Relaxed structures: CuCo5S8

In CuCo5S8, every S atom was replaced by O, Se or Te. Each began in the structure of CuCo5S8, and the atoms and the lattice relaxed within its symmetry.

CuCo5S8 (F-43m), relaxed in PBEsol (GPAW):
{"group": "F-43m", "cell": {"a": 9.253}, "sites": [["Co", "4c", 0.25, 0.25, 0.25], ["Co", "16e", 0.1248, 0.1248, 0.6248], ["Cu", "4a", 0, 0, 0], ["S", "16e", 0.1178, 0.1178, 0.3822], ["S", "16e", 0.1374, 0.1374, 0.8626]]}

CuCo5Se8 (F-43m), held on the lattice of CuCo5S8, relaxed in PBEsol (GPAW):
{"group": "F-43m", "cell": {"a": 9.252}, "sites": [["Co", "4d", 0.25, 0.25, 0.75], ["Co", "16e", 0.1238, 0.1238, 0.3762], ["Cu", "4a", 0, 0, 0], ["Se", "16e", 0.119, 0.119, 0.619], ["Se", "16e", 0.1352, 0.1352, 0.1352]]}
